Relaxed structures: HfSSe

One point defect at a time was put into HfSSe: Se vacancy; S interstitial. The perfect cell has 27 atoms. Its lattice was held, and the atoms relaxed.

A neutral Se vacancy in HfSSe (P3m1), 27-atom cell, relaxed in r2SCAN+D3(BJ) (VASP):
{"group": "R3m", "cell": {"a": 11.044, "c": 18.109}, "sites": [["Hf", "9b", 0.2093, 0.4186, 0.014], ["Hf", "9b", 0.2205, 0.1102, 0.6702], ["Hf", "9b", 0.2216, 0.1108, 0.9982], ["S", "9b", 0.1046, 0.2092, 0.0843], ["S", "9b", 0.1077, 0.2153, 0.4104], ["S", "9b", 0.1093, 0.5547, 0.4125], ["Se", "3a", 0, 0, 0.5809], ["Se", "3a", 0, 0, 0.9103], ["Se", "18c", 0.0086, 0.3398, 0.9157]]}

A neutral S interstitial in HfSSe (P3m1), 27-atom cell, relaxed in r2SCAN+D3(BJ) (VASP):
28
Lattice="6.0364 -3.188 -5.5218 6.0364 -3.188 5.5218 -6.0364 -6.3761 0" pbc="T T T"
S 1.813 -8.635 -4.7
Se 4.585 -6.276 -3.681
Hf 6.333 -4.093 -3.681
S 1.814 -8.635 -2.663
Se 4.521 -9.539 -1.918
Hf 6.125 -7.381 -1.866
S 1.387 -5.311 -1.854
Se 4.504 -3.211 -1.906
S 7.517 -5.345 -1.76
Hf -0.102 -7.364 -1.733
Hf 5.934 -10.552 -0.107
S 1.48 -2.157 -0.081
S 7.424 -8.499 0.013
Se 4.45 -6.394 -0.019
Hf 6.019 -4.267 0.014
Hf 0.089 -4.193 0.026
S 1.408 -8.552 0.078
Se -1.515 -6.351 0.077
Se 10.54 -6.399 0.065
Se 4.471 -9.603 1.841
Hf 0.094 -7.449 1.841
Hf 6.069 -7.432 1.841
S 1.458 -5.303 1.841
S 7.427 -5.322 1.841
Se 4.438 -3.179 1.841
S 1.408 -8.552 3.603
Se 4.449 -6.394 3.701
Hf 6.019 -4.267 3.667
